Relaxed structures: VW2N3

The amount of Sn in VW2N3 was varied, by putting it in place of one W atom (site 1 of 2) in cells of 30 and 12 atoms. In each cell the atoms and the lattice relaxed.

Sn substituting for W (site 1 of 2) in VW2N3 (Amm2), 10% Sn, relaxed in r2SCAN:
30
Lattice="-5.6594 -2.8432 0 -2.8288 5.6847 0 -2.8297 -1.4216 -7.3627" pbc="T T T"
N -8.51 -1.414 -5.689
N -5.773 -1.418 -5.66
N -8.467 1.411 -5.689
N -5.659 1.421 -5.714
N -5.545 4.259 -5.66
W -7.074 -2.843 -4.819
W -7.083 0.001 -4.83
W -4.248 0.032 -4.828
W -7.07 2.809 -4.828
W -4.235 2.841 -4.83
N -5.656 0.005 -3.253
N -5.662 2.836 -3.253
N -5.67 -2.842 -3.249
N -8.489 -0.001 -3.247
N -2.819 -0.002 -3.249
V -7.085 -1.41 -2.521
V -4.244 -1.422 -2.486
V -7.056 1.41 -2.481
V -4.262 1.431 -2.481
V -4.233 4.251 -2.521
N -2.959 -1.463 -0.887
N -5.53 -1.38 -0.887
N -5.659 1.421 -0.886
N -2.98 1.484 -0.887
N -2.678 4.2 -0.887
Sn -1.415 0 -0.092
W -7.044 0.003 -0.011
W -4.267 0.021 -0.03
W -7.051 2.82 -0.03
W -4.274 2.838 -0.011

Sn substituting for W (site 1 of 2) in VW2N3 (Amm2), 10% Sn, relaxed in PBE:
30
Lattice="-5.6958 -2.8603 0 -2.8454 5.7157 0 -2.8479 -1.4302 -7.404" pbc="T T T"
N -8.568 -1.425 -5.721
N -5.825 -1.426 -5.681
N -8.517 1.42 -5.721
N -5.694 1.427 -5.748
N -5.563 4.281 -5.681
W -7.131 0 -4.856
W -4.275 0.03 -4.855
W -7.114 2.824 -4.855
W -4.258 2.854 -4.856
W -7.12 -2.861 -4.84
N -5.706 -2.86 -3.266
N -8.542 -0.003 -3.266
N -5.692 0.004 -3.273
N -2.837 -0.001 -3.266
N -5.696 2.85 -3.273
V -7.13 -1.417 -2.535
V -4.272 -1.431 -2.502
V -7.098 1.412 -2.496
V -4.291 1.443 -2.496
V -4.259 4.272 -2.535
N -2.994 -1.485 -0.898
N -5.55 -1.376 -0.898
N -5.694 1.427 -0.886
N -3.016 1.502 -0.899
N -2.677 4.213 -0.899
Sn -1.424 0 -0.093
W -7.087 -0.001 -0.013
W -4.289 0.023 -0.03
W -7.1 2.832 -0.03
W -4.302 2.855 -0.013

Sn substituting for W (site 1 of 2) in VW2N3 (Amm2), 25% Sn, relaxed in r2SCAN:
12
Lattice="-2.8517 2.8658 -0.0007 2.8517 2.8658 -0.0007 0 -1.4312 -7.4042" pbc="T T T"
W 1.426 1.438 -7.378
N 0.087 1.437 -5.685
N -0.087 4.303 -5.685
W -1.426 2.883 -4.852
W 1.426 2.846 -4.826
N 0.022 -0.002 -3.272
N -0.022 2.864 -3.273
V -1.426 1.444 -2.533
V 1.426 1.425 -2.532
N 0.003 1.434 -0.924
N -0.003 4.3 -0.924
Sn -1.426 2.865 -0.081

Sn substituting for W (site 1 of 2) in VW2N3 (Amm2), 25% Sn, relaxed in PBE:
12
Lattice="-2.8671 2.8851 -0.0006 2.8671 2.8851 -0.0006 0 -1.441 -7.4661" pbc="T T T"
W 1.434 1.449 -7.449
N 0.106 1.447 -5.721
N -0.106 4.332 -5.721
W -1.434 2.902 -4.887
W 1.434 2.863 -4.859
N 0.025 -0.002 -3.301
N -0.025 2.883 -3.302
V -1.434 1.455 -2.551
V 1.434 1.432 -2.547
N 0.003 1.444 -0.954
N -0.003 4.329 -0.955
Sn -1.434 2.884 -0.069
